Relaxed structures: CaYCo2Ga

In CaYCo2Ga, every Ga atom was replaced by Al or Si. Each began in the structure of CaYCo2Ga, and the atoms and the lattice relaxed within its symmetry.

CaYCo2Ga (Imm2), relaxed in LDA (GPAW):
{"group": "Imm2", "cell": {"a": 3.889, "b": 5.272, "c": 8.388}, "sites": [["Ca", "2a", 0, 0, 0.9997], ["Co", "4d", 0, 0.282, 0.7079], ["Ga", "2b", 0, 0.5, 0.2052], ["Y", "2a", 0, 0, 0.4067]]}

CaYCo2Ga (Imm2), relaxed in TM (VASP):
{"group": "Imm2", "cell": {"a": 3.946, "b": 5.343, "c": 8.544}, "sites": [["Ca", "2a", 0, 0, 0.9999], ["Co", "4d", 0, 0.2805, 0.7079], ["Ga", "2b", 0, 0.5, 0.204], ["Y", "2a", 0, 0, 0.4077]]}

CaYCo2Ga (Imm2), relaxed in MS1 (VASP):
{"group": "Imm2", "cell": {"a": 3.966, "b": 5.351, "c": 8.678}, "sites": [["Ca", "2a", 0, 0, 0.9987], ["Co", "4d", 0, 0.2867, 0.7085], ["Ga", "2b", 0, 0.5, 0.206], ["Y", "2a", 0, 0, 0.4058]]}

CaYCo2Ga (Imm2), relaxed in HSE06 (our DFT code):
{"group": "Imm2", "cell": {"a": 4.123, "b": 5.303, "c": 8.361}, "sites": [["Ca", "2a", 0, 0, 0.9969], ["Co", "4d", 0, 0.2909, 0.7066], ["Ga", "2b", 0, 0.5, 0.2048], ["Y", "2a", 0, 0, 0.4125]]}

CaYCo2Ga (Imm2), relaxed in vdW-DF-cx (SIESTA):
{"group": "Imm2", "cell": {"a": 3.944, "b": 5.364, "c": 8.477}, "sites": [["Ca", "2a", 0, 0, 0.9994], ["Co", "4d", 0, 0.2836, 0.7078], ["Ga", "2b", 0, 0.5, 0.2051], ["Y", "2a", 0, 0, 0.4074]]}

CaYCo2Al (Imm2), relaxed in PBEsol (our DFT code):
{"group": "Imm2", "cell": {"a": 3.898, "b": 5.378, "c": 8.618}, "sites": [["Al", "2b", 0, 0.5, 0.2052], ["Ca", "2a", 0, 0, 0.0002], ["Co", "4d", 0, 0.2834, 0.708], ["Y", "2a", 0, 0, 0.4059]]}

CaYCo2Al (Imm2), relaxed in HSE06 (our DFT code) (doubtful: it relaxed to a cell whose proportions differ from the given one's by over 8%):
{"group": "Imm2", "cell": {"a": 3.799, "b": 5.715, "c": 8.53}, "sites": [["Al", "2b", 0, 0.5, 0.7941], ["Ca", "2a", 0, 0, 0.9947], ["Co", "4d", 0, 0.2503, 0.2892], ["Y", "2a", 0, 0, 0.6055]]}

CaYCo2Al (Imm2), relaxed in vdW-DF-cx (SIESTA):
{"group": "Imm2", "cell": {"a": 3.916, "b": 5.406, "c": 8.579}, "sites": [["Al", "2b", 0, 0.5, 0.2051], ["Ca", "2a", 0, 0, 0.9997], ["Co", "4d", 0, 0.2837, 0.7079], ["Y", "2a", 0, 0, 0.4068]]}

CaYCo2Si (Imm2), relaxed in PBEsol (our DFT code):
{"group": "Imm2", "cell": {"a": 3.732, "b": 5.377, "c": 8.658}, "sites": [["Ca", "2a", 0, 0, 0.0079], ["Co", "4d", 0, 0.2443, 0.7104], ["Si", "2b", 0, 0.5, 0.2044], ["Y", "2a", 0, 0, 0.3944]]}

CaYCo2Si (Imm2), relaxed in LDA (GPAW):
{"group": "Imm2", "cell": {"a": 3.704, "b": 5.296, "c": 8.562}, "sites": [["Ca", "2a", 0, 0, 0.007], ["Co", "4d", 0, 0.2489, 0.7105], ["Si", "2b", 0, 0.5, 0.2041], ["Y", "2a", 0, 0, 0.3953]]}

CaYCo2Si (Imm2), relaxed in MS1 (VASP):
{"group": "Imm2", "cell": {"a": 3.75, "b": 5.493, "c": 8.803}, "sites": [["Ca", "2a", 0, 0, 0.0087], ["Co", "4d", 0, 0.2356, 0.7114], ["Si", "2b", 0, 0.5, 0.2064], ["Y", "2a", 0, 0, 0.3895]]}

CaYCo2Si (Imm2), relaxed in HSE06 (our DFT code):
{"group": "Imm2", "cell": {"a": 3.631, "b": 5.612, "c": 8.842}, "sites": [["Ca", "2a", 0, 0, 0.9904], ["Co", "4d", 0, 0.2317, 0.2882], ["Si", "2b", 0, 0.5, 0.7925], ["Y", "2a", 0, 0, 0.6132]]}

CaYCo2Si (Imm2), relaxed in vdW-DF-cx (SIESTA):
{"group": "Imm2", "cell": {"a": 3.769, "b": 5.364, "c": 8.615}, "sites": [["Ca", "2a", 0, 0, 0.0062], ["Co", "4d", 0, 0.2506, 0.71], ["Si", "2b", 0, 0.5, 0.2037], ["Y", "2a", 0, 0, 0.3974]]}

CaYCo2Si (Imm2), held on the lattice of CaYCo2Ga, relaxed in r2SCAN (our DFT code):
{"group": "Imm2", "cell": {"a": 3.954, "b": 5.353, "c": 8.649}, "sites": [["Ca", "2a", 0, 0, 0.0098], ["Co", "4d", 0, 0.2331, 0.7099], ["Si", "2b", 0, 0.5, 0.2062], ["Y", "2a", 0, 0, 0.3916]]}

CaYCo2Si (Imm2), held on the lattice of CaYCo2Ga, relaxed in PBEsol (our DFT code):
{"group": "Imm2", "cell": {"a": 3.92, "b": 5.329, "c": 8.516}, "sites": [["Ca", "2a", 0, 0, 0.0086], ["Co", "4d", 0, 0.2394, 0.7091], ["Si", "2b", 0, 0.5, 0.205], ["Y", "2a", 0, 0, 0.3955]]}

CaYCo2Si (Imm2), held on the lattice of CaYCo2Ga, relaxed in HSE06 (our DFT code):
{"group": "Imm2", "cell": {"a": 4.123, "b": 5.303, "c": 8.362}, "sites": [["Ca", "2a", 0, 0, 0.0058], ["Co", "4d", 0, 0.2312, 0.7092], ["Si", "2b", 0, 0.5, 0.2071], ["Y", "2a", 0, 0, 0.396]]}

CaYCo2Si (Imm2), held on the lattice of CaYCo2Ga, relaxed in vdW-DF-cx (SIESTA):
{"group": "Imm2", "cell": {"a": 3.944, "b": 5.364, "c": 8.477}, "sites": [["Ca", "2a", 0, 0, 0.0072], ["Co", "4d", 0, 0.2451, 0.7089], ["Si", "2b", 0, 0.5, 0.2044], ["Y", "2a", 0, 0, 0.3979]]}
